Computed properties of Y5Pt4 (C2/m)

Y5Pt4 was built from Ca5Pt4 (C2/m) by replacing Ca by Y.

The geometry is from r2SCAN (VASP, 450 eV cutoff) under symmetry constraints. Values from PBEsol (VASP) and the machine-learned potential MACE-MPA-0 follow a separate relaxation.

Computing times, on virtual CPUs of a shared Intel Xeon server
Method | k-points | One run
r2SCAN (VASP) | 8×8×3 | not given
r2SCAN (GPAW) | 8×8×3 | 5.7 min on 8 CPUs
PBEsol (VASP) | 8×8×3 | not given
MGGAC (VASP) | 8×8×3 | not given
MACE-MPA-0 | n/a | under 1 s on 1 CPU
One run is the wall time to compute the 9-atom cell from scratch, at fixed geometry with those k-points, plus any analysis of its bands, orbitals and charges, which differs between methods.

The cell's proportions changed by 35% as it relaxed. The density of states is a broadened average over interpolated bands, and can be 20% or more from the value at the Fermi level itself.

The crystal is monoclinic (C2/m). Its primitive cell in POSCAR format:
Y5Pt4
1.0
-1.892 -5.2123 0.2007
1.892 -5.2123 0.2007
0 3.3991 10.8633
Y Pt
5 4
Direct
0 0 0
0.1091 0.1091 0.3964
0.8909 0.8909 0.6036
0.2185 0.2185 0.7988
0.7815 0.7815 0.2012
0.3847 0.3847 0.3979
0.6153 0.6153 0.6021
0.4989 0.4989 0.1895
0.5011 0.5011 0.8105

Property | Method and value
Formation energy (eV/atom) | r2SCAN gives −1.226, PBEsol gives −1.083, MACE-MPA-0 gives −1.122
Volume per atom (Å³) | r2SCAN gives 24.09, PBEsol gives 23.29, MACE-MPA-0 gives 24.52
Bulk modulus (GPa) | MACE-MPA-0 gives 77
Density of states at E_F (states/eV per atom) | r2SCAN gives 0.65, PBEsol gives 0.69

It has no band gap in r2SCAN, and the states at the Fermi level are mainly Y d and Pt p.

At 0 K, MACE-MPA-0 finds no imaginary vibration in a supercell of 36 atoms.